Relaxed structures: TiSn3S2Se6

In TiSn3S2Se6, one Ti atom in 4 was replaced by Al, Sc or Zr. All runs used one cell of 48 atoms, in which the atoms and the lattice relaxed.

TiSn3S2Se6 (P3m1), relaxed in r2SCAN+rVV10:
{"group": "P3m1", "cell": {"a": 3.728, "c": 24.45}, "sites": [["S", "1b", "1/3", "2/3", 0.9331], ["S", "1c", "2/3", "1/3", 0.8118], ["Se", "1b", "1/3", "2/3", 0.1869], ["Se", "1b", "1/3", "2/3", 0.4434], ["Se", "1b", "1/3", "2/3", 0.6871], ["Se", "1c", "2/3", "1/3", 0.0578], ["Se", "1c", "2/3", "1/3", 0.3183], ["Se", "1c", "2/3", "1/3", 0.5616], ["Sn", "1a", 0, 0, 0.2526], ["Sn", "1a", 0, 0, 0.7526], ["Sn", "1a", 0, 0, 0.9923], ["Ti", "1a", 0, 0, 0.5025]]}

Al substituting for Ti in TiSn3S2Se6 (P3m1), 1 in 4, relaxed in r2SCAN+D3(BJ):
{"group": "P3m1", "cell": {"a": 7.461, "c": 24.242}, "sites": [["Al", "1a", 0, 0, 0.4977], ["S", "1b", "1/3", "2/3", 0.189], ["S", "1c", "2/3", "1/3", 0.0673], ["S", "3d", 0.1667, 0.3333, 0.0673], ["S", "3d", 0.3332, 0.1666, 0.189], ["Se", "1b", "1/3", "2/3", 0.4379], ["Se", "1b", "1/3", "2/3", 0.6799], ["Se", "1b", "1/3", "2/3", 0.9419], ["Se", "1c", "2/3", "1/3", 0.3145], ["Se", "1c", "2/3", "1/3", 0.5572], ["Se", "1c", "2/3", "1/3", 0.8122], ["Se", "3d", 0.1666, 0.3333, 0.5559], ["Se", "3d", 0.1666, 0.3333, 0.3145], ["Se", "3d", 0.1668, 0.3335, 0.8123], ["Se", "3d", 0.333, 0.1665, 0.4393], ["Se", "3d", 0.3331, 0.1666, 0.6799], ["Se", "3d", 0.3333, 0.1667, 0.9419], ["Sn", "1a", 0, 0, 0.0078], ["Sn", "1a", 0, 0, 0.2485], ["Sn", "1a", 0, 0, 0.7462], ["Sn", "3d", 0.0001, 0.5001, 0.746], ["Sn", "3d", 0.5, 0, 0.0078], ["Sn", "3d", 0.5, 0.0001, 0.2486], ["Ti", "3d", 0.5, 0.0001, 0.4975]]}

Al substituting for Ti in TiSn3S2Se6 (P3m1), 1 in 4, relaxed in rVV10:
{"group": "P3m1", "cell": {"a": 7.662, "c": 23.611}, "sites": [["Al", "1a", 0, 0, 0.4978], ["S", "1b", "1/3", "2/3", 0.1862], ["S", "1c", "2/3", "1/3", 0.071], ["S", "3d", 0.1667, 0.3334, 0.071], ["S", "3d", 0.3335, 0.1668, 0.1861], ["Se", "1b", "1/3", "2/3", 0.4362], ["Se", "1b", "1/3", "2/3", 0.6761], ["Se", "1b", "1/3", "2/3", 0.9396], ["Se", "1c", "2/3", "1/3", 0.3176], ["Se", "1c", "2/3", "1/3", 0.5583], ["Se", "1c", "2/3", "1/3", 0.8151], ["Se", "3d", 0.1666, 0.3332, 0.3176], ["Se", "3d", 0.1668, 0.3336, 0.8152], ["Se", "3d", 0.1676, 0.3352, 0.5564], ["Se", "3d", 0.3331, 0.1666, 0.6761], ["Se", "3d", 0.3334, 0.1667, 0.9395], ["Se", "3d", 0.3344, 0.1672, 0.4382], ["Sn", "1a", 0, 0, 0.0087], ["Sn", "1a", 0, 0, 0.2482], ["Sn", "1a", 0, 0, 0.7458], ["Sn", "3d", 0, 0.5, 0.0088], ["Sn", "3d", 0.0001, 0.5, 0.7456], ["Sn", "3d", 0.5001, 0.0001, 0.2484], ["Ti", "3d", 0.5002, 0.0004, 0.497]]}

Al substituting for Ti in TiSn3S2Se6 (P3m1), 1 in 4, relaxed in r2SCAN+rVV10:
{"group": "P3m1", "cell": {"a": 7.466, "c": 24.287}, "sites": [["Al", "1a", 0, 0, 0.4977], ["S", "1b", "1/3", "2/3", 0.1889], ["S", "1c", "2/3", "1/3", 0.0672], ["S", "3d", 0.1667, 0.3333, 0.0672], ["S", "3d", 0.3332, 0.1666, 0.1889], ["Se", "1b", "1/3", "2/3", 0.4379], ["Se", "1b", "1/3", "2/3", 0.6802], ["Se", "1b", "1/3", "2/3", 0.9418], ["Se", "1c", "2/3", "1/3", 0.3143], ["Se", "1c", "2/3", "1/3", 0.5572], ["Se", "1c", "2/3", "1/3", 0.8124], ["Se", "3d", 0.1667, 0.3333, 0.3144], ["Se", "3d", 0.1667, 0.3334, 0.8124], ["Se", "3d", 0.1667, 0.3335, 0.5559], ["Se", "3d", 0.3332, 0.1666, 0.4393], ["Se", "3d", 0.3332, 0.1666, 0.6801], ["Se", "3d", 0.3333, 0.1667, 0.9418], ["Sn", "1a", 0, 0, 0.0077], ["Sn", "1a", 0, 0, 0.2484], ["Sn", "1a", 0, 0, 0.7463], ["Sn", "3d", 0.0001, 0.5, 0.7462], ["Sn", "3d", 0.5, 0, 0.0077], ["Sn", "3d", 0.5, 0.0001, 0.2485], ["Ti", "3d", 0.5, 0.0001, 0.4975]]}

Sc substituting for Ti in TiSn3S2Se6 (P3m1), 1 in 4, spin-polarized, relaxed in r2SCAN+D3(BJ):
{"group": "P3m1", "cell": {"a": 7.479, "c": 24.248}, "sites": [["S", "1b", "1/3", "2/3", 0.1885], ["S", "1c", "2/3", "1/3", 0.0672], ["S", "3d", 0.1667, 0.3333, 0.0672], ["S", "3d", 0.3331, 0.1665, 0.1885], ["Sc", "1a", 0, 0, 0.4975], ["Se", "1b", "1/3", "2/3", 0.4379], ["Se", "1b", "1/3", "2/3", 0.6808], ["Se", "1b", "1/3", "2/3", 0.942], ["Se", "1c", "2/3", "1/3", 0.3136], ["Se", "1c", "2/3", "1/3", 0.5573], ["Se", "1c", "2/3", "1/3", 0.8127], ["Se", "3d", 0.1667, 0.3333, 0.8127], ["Se", "3d", 0.1667, 0.3335, 0.3138], ["Se", "3d", 0.1736, 0.3472, 0.5577], ["Se", "3d", 0.3333, 0.1667, 0.6807], ["Se", "3d", "1/3", "1/6", 0.942], ["Se", "3d", 0.3472, 0.1736, 0.4375], ["Sn", "1a", 0, 0, 0.0078], ["Sn", "1a", 0, 0, 0.248], ["Sn", "1a", 0, 0, 0.7467], ["Sn", "3d", 0.0001, 0.5, 0.2479], ["Sn", "3d", 0.5, 0, 0.0078], ["Sn", "3d", 0.5, 0.0001, 0.7467], ["Ti", "3d", 0, 0.5, 0.4975]]}

Sc substituting for Ti in TiSn3S2Se6 (P3m1), 1 in 4, spin-polarized, relaxed in rVV10:
{"group": "P3m1", "cell": {"a": 7.649, "c": 23.878}, "sites": [["S", "1b", "1/3", "2/3", 0.1846], ["S", "1c", "2/3", "1/3", 0.0703], ["S", "3d", "1/6", "1/3", 0.0703], ["S", "3d", 0.3331, 0.1666, 0.1846], ["Sc", "1a", 0, 0, 0.4972], ["Se", "1b", "1/3", "2/3", 0.436], ["Se", "1b", "1/3", "2/3", 0.6792], ["Se", "1b", "1/3", "2/3", 0.9402], ["Se", "1c", "2/3", "1/3", 0.3146], ["Se", "1c", "2/3", "1/3", 0.5584], ["Se", "1c", "2/3", "1/3", 0.8167], ["Se", "3d", 0.1666, 0.3331, 0.8167], ["Se", "3d", 0.1667, 0.3334, 0.3148], ["Se", "3d", 0.1735, 0.347, 0.5586], ["Se", "3d", 0.3333, 0.1667, 0.9402], ["Se", "3d", 0.3334, 0.1667, 0.679], ["Se", "3d", 0.3469, 0.1735, 0.4358], ["Sn", "1a", 0, 0, 0.0087], ["Sn", "1a", 0, 0, 0.2463], ["Sn", "1a", 0, 0, 0.7478], ["Sn", "3d", 0.0001, 0.5001, 0.2462], ["Sn", "3d", 0.5, 0, 0.0087], ["Sn", "3d", 0.5001, 0.0001, 0.7479], ["Ti", "3d", 0.5, 0, 0.4972]]}

Sc substituting for Ti in TiSn3S2Se6 (P3m1), 1 in 4, spin-polarized, relaxed in r2SCAN+rVV10:
{"group": "P3m1", "cell": {"a": 7.484, "c": 24.29}, "sites": [["S", "1b", "1/3", "2/3", 0.1885], ["S", "1c", "2/3", "1/3", 0.0671], ["S", "3d", 0.1667, 0.3333, 0.0671], ["S", "3d", 0.3331, 0.1666, 0.1885], ["Sc", "1a", 0, 0, 0.4975], ["Se", "1b", "1/3", "2/3", 0.4379], ["Se", "1b", "1/3", "2/3", 0.6809], ["Se", "1b", "1/3", "2/3", 0.942], ["Se", "1c", "2/3", "1/3", 0.3135], ["Se", "1c", "2/3", "1/3", 0.5572], ["Se", "1c", "2/3", "1/3", 0.8128], ["Se", "3d", 0.1666, 0.3332, 0.8128], ["Se", "3d", 0.1667, 0.3334, 0.3137], ["Se", "3d", 0.1736, 0.3472, 0.5577], ["Se", "3d", 0.3333, 0.1667, 0.942], ["Se", "3d", 0.3334, 0.1667, 0.6808], ["Se", "3d", 0.3472, 0.1736, 0.4374], ["Sn", "1a", 0, 0, 0.0077], ["Sn", "1a", 0, 0, 0.248], ["Sn", "1a", 0, 0, 0.7468], ["Sn", "3d", 0.0001, 0.5, 0.2479], ["Sn", "3d", 0.5, 0, 0.0077], ["Sn", "3d", 0.5, 0.0001, 0.7468], ["Ti", "3d", 0.5, 0, 0.4975]]}

Zr substituting for Ti in TiSn3S2Se6 (P3m1), 1 in 4, relaxed in r2SCAN+D3(BJ):
{"group": "P3m1", "cell": {"a": 7.476, "c": 24.424}, "sites": [["S", "1b", "1/3", "2/3", 0.1875], ["S", "1c", "2/3", "1/3", 0.0668], ["S", "3d", 0.1667, 0.3333, 0.0668], ["S", "3d", 0.3331, 0.1666, 0.1875], ["Se", "1b", "1/3", "2/3", 0.4383], ["Se", "1b", "1/3", "2/3", 0.6828], ["Se", "1b", "1/3", "2/3", 0.9425], ["Se", "1c", "2/3", "1/3", 0.3117], ["Se", "1c", "2/3", "1/3", 0.5566], ["Se", "1c", "2/3", "1/3", 0.8138], ["Se", "3d", 0.1665, 0.3331, 0.8137], ["Se", "3d", 0.1668, 0.3335, 0.3119], ["Se", "3d", 0.1728, 0.3455, 0.5582], ["Se", "3d", 0.3333, 0.1667, 0.9425], ["Se", "3d", 0.3336, 0.1668, 0.6826], ["Se", "3d", 0.3456, 0.1728, 0.4367], ["Sn", "1a", 0, 0, 0.0078], ["Sn", "1a", 0, 0, 0.2466], ["Sn", "1a", 0, 0, 0.7481], ["Sn", "3d", 0, 0.5, 0.0078], ["Sn", "3d", 0.0001, 0.5, 0.2465], ["Sn", "3d", 0.5, 0.0001, 0.7482], ["Ti", "3d", 0, 0.5, 0.4975], ["Zr", "1a", 0, 0, 0.4974]]}

Zr substituting for Ti in TiSn3S2Se6 (P3m1), 1 in 4, relaxed in rVV10:
{"group": "P3m1", "cell": {"a": 7.643, "c": 24.044}, "sites": [["S", "1b", "1/3", "2/3", 0.1837], ["S", "1c", "2/3", "1/3", 0.0699], ["S", "3d", 0.1667, 0.3333, 0.0699], ["S", "3d", 0.333, 0.1665, 0.1837], ["Se", "1b", "1/3", "2/3", 0.4366], ["Se", "1b", "1/3", "2/3", 0.6812], ["Se", "1b", "1/3", "2/3", 0.9407], ["Se", "1c", "2/3", "1/3", 0.3127], ["Se", "1c", "2/3", "1/3", 0.5577], ["Se", "1c", "2/3", "1/3", 0.8176], ["Se", "3d", 0.1665, 0.3329, 0.8175], ["Se", "3d", 0.1668, 0.3337, 0.313], ["Se", "3d", 0.1725, 0.3451, 0.5593], ["Se", "3d", "1/3", "1/6", 0.9407], ["Se", "3d", 0.3338, 0.1669, 0.6808], ["Se", "3d", 0.3451, 0.1726, 0.435], ["Sn", "1a", 0, 0, 0.0087], ["Sn", "1a", 0, 0, 0.2451], ["Sn", "1a", 0, 0, 0.749], ["Sn", "3d", 0, 0.5, 0.0087], ["Sn", "3d", 0.0001, 0.5001, 0.2449], ["Sn", "3d", 0.5001, 0.0001, 0.7493], ["Ti", "3d", 0, 0.5, 0.4971], ["Zr", "1a", 0, 0, 0.4971]]}

Zr substituting for Ti in TiSn3S2Se6 (P3m1), 1 in 4, relaxed in r2SCAN+rVV10:
{"group": "P3m1", "cell": {"a": 7.481, "c": 24.475}, "sites": [["S", "1b", "1/3", "2/3", 0.1874], ["S", "1c", "2/3", "1/3", 0.0667], ["S", "3d", 0.1667, 0.3333, 0.0667], ["S", "3d", 0.3331, 0.1666, 0.1874], ["Se", "1b", "1/3", "2/3", 0.4384], ["Se", "1b", "1/3", "2/3", 0.6831], ["Se", "1b", "1/3", "2/3", 0.9425], ["Se", "1c", "2/3", "1/3", 0.3115], ["Se", "1c", "2/3", "1/3", 0.5565], ["Se", "1c", "2/3", "1/3", 0.8139], ["Se", "3d", 0.1665, 0.3331, 0.8139], ["Se", "3d", 0.1668, 0.3335, 0.3117], ["Se", "3d", 0.1728, 0.3455, 0.5582], ["Se", "3d", 0.3333, 0.1667, 0.9425], ["Se", "3d", 0.3336, 0.1668, 0.6828], ["Se", "3d", 0.3456, 0.1728, 0.4367], ["Sn", "1a", 0, 0, 0.0077], ["Sn", "1a", 0, 0, 0.2465], ["Sn", "1a", 0, 0, 0.7483], ["Sn", "3d", 0, 0.5, 0.0077], ["Sn", "3d", 0.0001, 0.5, 0.2464], ["Sn", "3d", 0.5, 0.0001, 0.7484], ["Ti", "3d", 0, 0.5, 0.4975], ["Zr", "1a", 0, 0, 0.4974]]}
